Relaxed structures: GaAl3N4

In GaAl3N4, every Ga atom was replaced by Sc or In. Each began in the structure of GaAl3N4, and the atoms and the lattice relaxed within its symmetry.

GaAl3N4 (P3m1), relaxed in HSE06 (VASP):
{"group": "P3m1", "cell": {"a": 3.124, "c": 10.061}, "sites": [["Al", "1a", 0, 0, 0.7499], ["Al", "1c", "2/3", "1/3", 0.5032], ["Al", "1c", "2/3", "1/3", 0.9963], ["Ga", "1a", 0, 0, 0.2503], ["N", "1a", 0, 0, 0.4457], ["N", "1a", 0, 0, 0.9383], ["N", "1c", "2/3", "1/3", 0.1847], ["N", "1c", "2/3", "1/3", 0.6916]]}

ScAl3N4 (P3m1), relaxed in HSE06 (VASP):
{"group": "P3m1", "cell": {"a": 3.196, "c": 10.253}, "sites": [["Al", "1a", 0, 0, 0.7503], ["Al", "1c", "2/3", "1/3", 0.5124], ["Al", "1c", "2/3", "1/3", 0.9883], ["N", "1a", 0, 0, 0.4572], ["N", "1a", 0, 0, 0.9354], ["N", "1c", "2/3", "1/3", 0.1719], ["N", "1c", "2/3", "1/3", 0.6974], ["Sc", "1a", 0, 0, 0.247]]}

InAl3N4 (P3m1), relaxed in HSE06 (VASP):
{"group": "P3m1", "cell": {"a": 3.202, "c": 10.429}, "sites": [["Al", "1a", 0, 0, 0.7512], ["Al", "1c", "2/3", "1/3", 0.5156], ["Al", "1c", "2/3", "1/3", 0.9863], ["In", "1a", 0, 0, 0.2521], ["N", "1a", 0, 0, 0.4614], ["N", "1a", 0, 0, 0.9317], ["N", "1c", "2/3", "1/3", 0.1654], ["N", "1c", "2/3", "1/3", 0.6962]]}

InAl3N4 (P3m1), held on the lattice of GaAl3N4, relaxed in r2SCAN (VASP):
{"group": "P3m1", "cell": {"a": 3.125, "c": 10.074}, "sites": [["Al", "1a", 0, 0, 0.7501], ["Al", "1c", "2/3", "1/3", 0.5157], ["Al", "1c", "2/3", "1/3", 0.9837], ["In", "1a", 0, 0, 0.2536], ["N", "1a", 0, 0, 0.464], ["N", "1a", 0, 0, 0.9318], ["N", "1c", "2/3", "1/3", 0.1638], ["N", "1c", "2/3", "1/3", 0.6975]]}

InAl3N4 (P3m1), held on the lattice of GaAl3N4, relaxed in PBEsol (Quantum ESPRESSO):
{"group": "P3m1", "cell": {"a": 3.129, "c": 10.082}, "sites": [["Al", "1a", 0, 0, 0.7497], ["Al", "1c", "2/3", "1/3", 0.5151], ["Al", "1c", "2/3", "1/3", 0.9836], ["In", "1a", 0, 0, 0.254], ["N", "1a", 0, 0, 0.4638], ["N", "1a", 0, 0, 0.932], ["N", "1c", "2/3", "1/3", 0.1644], ["N", "1c", "2/3", "1/3", 0.6975]]}

InAl3N4 (P3m1), held on the lattice of GaAl3N4, relaxed in LDA (VASP):
{"group": "P3m1", "cell": {"a": 3.109, "c": 10.014}, "sites": [["Al", "1a", 0, 0, 0.7497], ["Al", "1c", "2/3", "1/3", 0.5149], ["Al", "1c", "2/3", "1/3", 0.9839], ["In", "1a", 0, 0, 0.254], ["N", "1a", 0, 0, 0.4634], ["N", "1a", 0, 0, 0.9321], ["N", "1c", "2/3", "1/3", 0.1647], ["N", "1c", "2/3", "1/3", 0.6974]]}

InAl3N4 (P3m1), held on the lattice of GaAl3N4, relaxed in HSE06 (VASP):
{"group": "P3m1", "cell": {"a": 3.123, "c": 10.055}, "sites": [["Al", "1a", 0, 0, 0.7501], ["Al", "1c", "2/3", "1/3", 0.5153], ["Al", "1c", "2/3", "1/3", 0.9842], ["In", "1a", 0, 0, 0.2532], ["N", "1a", 0, 0, 0.4631], ["N", "1a", 0, 0, 0.9321], ["N", "1c", "2/3", "1/3", 0.1647], ["N", "1c", "2/3", "1/3", 0.6974]]}
